Relaxed structures: Sc3In

Films of Sc3In with (111) faces were cut to different thicknesses. Each has the bulk's composition, and bare surfaces. The in-plane lattice was held at the bulk's, and all atoms relaxed.

The (111) surface of Sc3In (Pm-3m), 5.2 Å film, relaxed in PBEsol (GPAW):
8
Lattice="6.2999 0 0 -3.1499 5.4558 0 0 0 15.5763" pbc="T T F"
Sc 0 1.829 6.479
Sc -1.566 4.541 6.479
Sc 1.566 4.541 6.479
In 3.15 1.819 6.599
In 0 3.637 8.977
Sc 1.584 0.914 9.097
Sc 4.716 0.914 9.097
Sc 3.15 3.627 9.097

The (111) surface of Sc3In (Pm-3m), 7.7 Å film, relaxed in PBEsol (GPAW):
12
Lattice="6.2999 0 0 -3.1499 5.4558 0 0 0 18.1526" pbc="T T F"
Sc 0 1.839 6.467
Sc -1.558 4.537 6.467
Sc 1.558 4.537 6.467
In 3.15 1.819 6.564
Sc 1.575 0.909 9.076
Sc 4.725 0.909 9.076
In 0 3.637 9.076
Sc 3.15 3.637 9.076
In 0 0 11.588
Sc -1.558 2.738 11.686
Sc 1.558 2.738 11.686
Sc 0 5.436 11.686

The (111) surface of Sc3In (Pm-3m), 10.3 Å film, relaxed in PBEsol (GPAW):
16
Lattice="6.2999 0 0 -3.1499 5.4558 0 0 0 20.7289" pbc="T T F"
Sc 0 1.834 6.468
Sc -1.562 4.539 6.468
Sc 1.562 4.539 6.468
In 3.15 1.819 6.559
In 0 3.637 9.047
Sc 1.571 0.907 9.069
Sc 4.729 0.907 9.069
Sc 3.15 3.642 9.069
In 0 0 11.682
Sc -1.571 2.73 11.66
Sc 1.571 2.73 11.66
Sc 0 5.451 11.66
In 3.15 1.819 14.17
Sc 0 1.803 14.26
Sc -1.588 4.554 14.26
Sc 1.588 4.554 14.26
